Computed properties of FeCoNi2 (I-4m2)

The starting structure is that of Fe (Im-3m), with 1/2 of the Fe replaced by Ni and 1/4 of the Fe replaced by Co in one ordered arrangement.

Structure relaxed by PBE in the program VASP. Also run on that structure: r2SCAN (VASP). Relaxed separately: the machine-learned potential MACE-MPA-0.

Computing times, on virtual CPUs of a shared server
Method | k-points | One run
PBE (VASP) | 11×11×11 | 2.1 min on 1 CPU
r2SCAN (VASP) | 11×11×11 | 6.3 min on 2 CPUs
MACE-MPA-0 | n/a | under 1 s on 1 CPU
One run is the wall time to compute the 4-atom cell from scratch, at fixed geometry with those k-points, plus any analysis of its bands, orbitals and charges, which differs between methods.

The plasma energy is the unscreened one, from the bands' slopes on the Fermi surface, which was sampled on a fine grid of its own, and not on the k-mesh. It is not the plasmon's energy, which is shifted by transitions between bands. Among metals that have been measured, Drude fits to optical data mostly come within 10% of such values for simple and noble metals. They are up to about 40% lower for transition metals and their compounds, and lower still for strongly correlated ones. The mean over directions is a root mean square. The spins were started parallel, and another order may lie lower.

The crystal is tetragonal (I-4m2). Its primitive cell in extended XYZ format, in Å:
4
Lattice="-3.5709 0 0 0 3.5709 0 1.7855 -1.7855 -3.4753" pbc="T T T"
Fe 0 1.785 -1.738
Co -1.785 1.785 0
Ni 0 0 0
Ni -1.785 0 -1.738

Property | Method and value
Formation energy (eV/atom) | PBE gives −0.030, MACE-MPA-0 gives −0.033
Spin moment per atom (μB) | PBE gives 1.38, r2SCAN gives 1.52
Volume per atom (Å³) | PBE gives 11.08, MACE-MPA-0 gives 11.22
Drude plasma energy (mean over directions), in eV | PBE gives 5.77

It has no band gap in PBE, and the states at the Fermi level are mainly Ni d and Co d.

At 0 K, MACE-MPA-0 finds no imaginary vibration in a supercell of 32 atoms.